Relaxed structures: TiGeO4

Biaxial strain was applied to TiGeO4 in the (010) plane. Positive strain is tensile. Indices refer to the conventional cell of the ordered crystal (Cmmm). The atoms and the rest of the lattice relaxed, so that the only stress is the imposed one.

TiGeO4 (Cmmm), -0.5% biaxial strain in the (010) plane, relaxed in PBEsol (VASP):
{"group": "Cmmm", "cell": {"a": 6.367, "b": 6.435, "c": 2.882}, "sites": [["Ge", "2a", 0, 0, 0], ["O", "4g", 0.1997, 0.5, 0], ["O", "4j", 0, 0.1913, 0.5], ["Ti", "2c", 0, 0.5, 0.5]]}

TiGeO4 (Cmmm), +0.5% biaxial strain in the (010) plane, relaxed in PBEsol (VASP):
{"group": "Cmmm", "cell": {"a": 6.42, "b": 6.431, "c": 2.911}, "sites": [["Ge", "2a", 0, 0, 0], ["O", "4h", 0.1907, 0, 0.5], ["O", "4i", 0, 0.3012, 0], ["Ti", "2c", 0, 0.5, 0.5]]}

TiGeO4 (Cmmm), +1% biaxial strain in the (010) plane, relaxed in PBEsol (VASP):
{"group": "Cmmm", "cell": {"a": 6.412, "b": 6.463, "c": 2.925}, "sites": [["Ge", "2a", 0, 0, 0], ["O", "4h", 0.1905, 0, 0.5], ["O", "4i", 0, 0.3016, 0], ["Ti", "2c", 0, 0.5, 0.5]]}

TiGeO4 (Cmmm), +1% biaxial strain in the (010) plane, other dimensions held, relaxed in PBEsol (VASP):
{"group": "Cmmm", "cell": {"a": 6.427, "b": 6.463, "c": 2.925}, "sites": [["Ge", "2a", 0, 0, 0], ["O", "4h", 0.1904, 0, 0.5], ["O", "4i", 0, 0.3017, 0], ["Ti", "2c", 0, 0.5, 0.5]]}
